Relaxed structures: Ge2SiN4

In Ge2SiN4, one N atom in 16 (site 3 of 8) was replaced by C or O. All runs used one cell of 28 atoms, in which the atoms and the lattice relaxed.

C substituting for N (site 3 of 8) in Ge2SiN4 (Pm), 1 in 16, spin-polarized, relaxed in PBEsol (Quantum ESPRESSO):
28
Lattice="0 -6.0799 0 7.9469 0 -0.0222 3.9542 3.0399 6.8467" pbc="T T T"
N 2.627 -4.555 0.166
N 2.627 -1.525 0.166
Ge 2.562 -3.04 1.179
Ge 2.642 0 1.174
Si 5.596 -3.04 1.616
Si 5.635 0 1.623
N 6.395 -4.549 2.07
N 6.395 -1.531 2.07
N 8.984 -3.04 2.167
C 9.028 0 2.199
N 4.003 -3.04 2.322
N 4.056 0 2.334
Ge 8.134 -4.535 2.733
Ge 8.134 -1.545 2.733
Si 3.708 -3.04 4.035
Si 3.722 0 4.039
N 2.904 -1.516 4.499
N 2.904 1.516 4.499
N 7.927 -1.546 4.555
N 7.927 1.546 4.555
N 5.274 -3.04 4.794
N 5.285 0 4.804
Ge 6.221 -1.522 5.217
Ge 6.221 1.522 5.217
Ge 9.392 -1.521 5.672
Ge 9.392 1.521 5.672
N 9.471 -3.04 6.721
N 9.451 0 6.714

O substituting for N (site 3 of 8) in Ge2SiN4 (Pm), 1 in 16, relaxed in PBEsol (Quantum ESPRESSO):
28
Lattice="0 -6.0797 0 7.9651 0 -0.0107 3.9733 3.0398 6.8775" pbc="T T T"
N 2.607 -4.55 0.172
N 2.607 -1.53 0.172
Ge 2.701 0 1.143
Ge 2.573 -3.04 1.2
Si 5.609 -3.04 1.625
Si 5.644 0 1.644
N 6.412 -4.551 2.076
N 6.412 -1.529 2.076
N 9.009 -3.04 2.196
O 9.097 0 2.169
N 4.016 -3.04 2.341
N 4.059 0 2.363
Ge 8.149 -4.54 2.762
Ge 8.149 -1.54 2.762
Si 3.724 -3.04 4.059
Si 3.733 0 4.075
N 2.922 -1.518 4.533
N 2.922 1.518 4.533
N 7.957 -1.534 4.587
N 7.957 1.534 4.587
N 5.3 -3.04 4.808
N 5.304 0 4.822
Ge 6.242 -1.52 5.242
Ge 6.242 1.52 5.242
Ge 9.424 -1.521 5.712
Ge 9.424 1.521 5.712
N 9.471 -3.04 6.771
N 9.474 0 6.754
